Crystal record: Hf3TiSi2Ge2 (Fmmm)

Hf3TiSi2Ge2 was built from Ti2SiGe (Pmm2; itself made from TiSi by substitution) by replacing 75% of the Ti by Hf in an ordered pattern.

We optimised the atoms and lattice with plane-wave PBE in VASP, keeping the symmetry. For comparison we relaxed it with the machine-learned potential PET-OMat-S.

Computing times, on virtual CPUs of a shared server
Method | k-points | One run
PBE (VASP) | 8×8×8 | 5.1 min on 2 CPUs
PET-OMat-S | n/a | under 1 s on 1 CPU
One run is the wall time to compute the 8-atom cell from scratch, at fixed geometry with those k-points, plus any analysis of its bands, orbitals and charges, which differs between methods.

The density of states is a broadened average over interpolated bands, and can be 20% or more from the value at the Fermi level itself.

The crystal is orthorhombic (Fmmm). Its primitive cell in POSCAR format:
Hf3TiSi2Ge2
1.0
3.8608 -3.7933 0
3.8608 3.7933 0
3.8608 0 4.8388
Si Hf Ti Ge
2 3 1 2
Direct
0.9746 0.4746 0.0508
0.4746 0.9746 0.0508
0.9746 0.9746 0.0508
0.4746 0.4746 0.0508
0.4746 0.4746 0.5508
0.9746 0.9746 0.5508
0.9746 0.4746 0.5508
0.4746 0.9746 0.5508

Method | Formation energy (eV/atom) | Volume per atom (Å³) | Density of states within 0.4 eV of E_F (states/eV per atom)
PBE | −0.444 | 17.72 | 0.54
PET-OMat-S | −0.449 | 17.73 | n/a

It has no band gap in PBE, and the states at the Fermi level are mainly Hf d and Ti d.

At 0 K, PET-OMat-S finds almost no stiffness against one strain. Its PBE energy of mixing from Ti2SiGe and Hf2SiGe in the Pmmm structure is +16 meV/atom.